Crystal record: Zr2AlBiTe2 (P-4m2)

Zr2AlBiTe2 was derived from Zr2GaBiTe2 (P-4m2; itself made from ZrSnTe by substitution) by replacing Ga by Al.

Method
We optimised the atoms and lattice with plane-wave PBEsol in VASP, keeping the symmetry. For comparison we relaxed it with the machine-learned potential MACE-MPA-0.

Computing times, on virtual CPUs of a shared server
Method | k-points | One run
PBEsol (VASP) | 9×9×4 | 86 s on 1 CPU
MACE-MPA-0 | n/a | under 1 s on 1 CPU
One run is the wall time to compute the 6-atom cell from scratch, at fixed geometry with those k-points, plus any analysis of its bands, orbitals and charges, which differs between methods.

The density of states is a broadened average over interpolated bands, and can be 20% or more from the value at the Fermi level itself. The orbitals' densities at the program's own Fermi level add up to more than the PBEsol density of states. Two such values in three are over 10% too low, and some by half.

Structure
The crystal is tetragonal, P-4m2 (No. 115), with a = 3.992 Å, c = 8.716 Å. Its sites are Al 1b (1/2, 1/2, 0); Zr 2g (1/2, 0, 0.264); Te 2g (0, 1/2, 0.381); Bi 1a (0, 0, 0).

Stability
At 0 K, MACE-MPA-0 finds no imaginary vibration in a supercell of 24 atoms.

Properties
Property | PBEsol | MACE-MPA-0
Formation energy (eV/atom) | −0.694 | −0.626
Volume per atom (Å³) | 23.15 | 23.90
Bulk modulus (GPa) | n/a | 79
Density of states at E_F (states/eV per atom) | 0.23 | n/a

It has no band gap in PBEsol, and the states at the Fermi level are mainly Zr d.